VMn5O8 (C2/m)

The starting structure is Materials Project mp-1193782.

Method
VASP relaxed the atoms and the lattice in PBE+U, with PBE PAW potentials (O, V_pv, Mn_pv), a 520 eV cutoff, Gaussian smearing of 0.05 eV, U = 3.25 eV on V d, U = 3.9 eV on Mn d and 4×4×4 k-points along the computed cell's own vectors. r2SCAN was run once at that geometry, with no U, from the same starting spins. The spins are collinear and spin–orbit coupling is left out, so no moment has an orbital part. An atom's moment is the part within a sphere round it, so the atoms' moments needn't add up to the cell's. In a test, such moments on V to Ni lay typically 0.2 to 0.4 μB from measured ordered moments. In a test, a search of spin orders like the one below ended with antiparallel spins for three in four known antiferromagnets, and with parallel ones for seven in eight ferromagnets.

Computing times, on virtual CPUs of a shared server
Method | k-points | Work | Runs | Total CPU time
PBE+U (VASP) | 4×4×4 | 1 cell of 28 atoms, relaxed | 6 | 10 h
r2SCAN (VASP) | 4×4×4 | 1 cell of 28 atoms, fixed geometry | 1 | 4.2 h
A total includes any relaxation, mostly from another method's geometry, and further runs for band edges, spin states, other properties or references, whose cells and meshes can differ.

The PBE+U formation energy is against the pure elements, each relaxed by the same method but with no U on V or Mn. It includes the fitted corrections of Wang et al. (2021) that the Materials Project uses: −0.687 eV for each O, −1.700 eV for each V and −1.668 eV for each Mn. In a test on known compounds, such values lay typically 0.05 eV per atom from measured enthalpies, and over 0.18 in one case of ten. It doesn't show whether the crystal is stable against other compounds.

Structure
The crystal is monoclinic (C2/m). Its 28-atom cell in extended XYZ format, in Å:
28
Lattice="9.9477 -3.1385 0.0103 9.9477 3.1385 0.0103 -0.9495 0 5.4225" pbc="T T T"
O 13.003 -1.724 3.46
O 13.003 1.724 3.46
O 5.943 1.724 1.983
O 5.943 -1.724 1.983
O 10.242 -1.404 4.864
O 10.242 1.404 4.864
O 8.704 1.404 0.579
O 8.704 -1.404 0.579
O 7.978 0 3.288
O 10.968 0 2.155
O 18.158 0 3.691
O 0.787 0 1.752
O 3.587 0 0.461
O 15.358 0 4.982
O 13.681 0 0.741
O 5.265 0 4.702
V 3.489 0 4.363
V 15.457 0 1.081
Mn 11.851 0 4.137
Mn 7.095 0 1.306
Mn 9.473 1.575 2.722
Mn 9.473 -1.575 2.722
Mn 12.323 1.605 1.398
Mn 12.323 -1.605 1.398
Mn 6.622 -1.605 4.045
Mn 6.622 1.605 4.045
Mn 0 0 0
Mn 9.948 0 0.01

Spin moments in μB, in the same order of atoms:
PBE+U: 0.00 −0.01 −0.01 0.00 0.05 0.05 0.05 0.05 −0.02 −0.02 −0.04 −0.04 0.00 0.00 0.00 0.00 0.12 0.12 4.57 4.57 −4.61 4.61 4.59 −4.59 −4.59 4.59 3.96 −3.85
r2SCAN: 0.00 0.00 0.00 0.00 0.06 0.06 0.06 0.06 −0.02 −0.02 −0.01 −0.01 0.01 0.01 0.01 0.01 0.14 0.14 4.46 4.46 −4.52 4.51 4.48 −4.48 −4.48 4.48 3.86 −3.70

Results
Net spin moment of the 28-atom cell: PBE+U gives 10.00 μB, r2SCAN gives 10.01 μB
Formation energy: PBE+U gives −2.147 eV/atom
Volume: PBE+U gives 12.09 Å³ per atom

In PBE+U the state given has antiparallel spins that don't cancel, and a gap at the computed k-points. Its spins started with sizes of 3 μB on V and 5 μB on Mn. The crystal was first relaxed from a start with parallel spins, and two other patterns of signs were then tried at that geometry. The lower lay 20 meV per atom of Mn or V below the first state, so it was relaxed in its turn and is the one given. The first had parallel spins, with a net moment of 48.00 μB for this cell. An order that wasn't tried may lie lower. The relaxation kept the symmetry of the atoms and their starting spins. Any distortions of under 0.02 Å were then averaged out.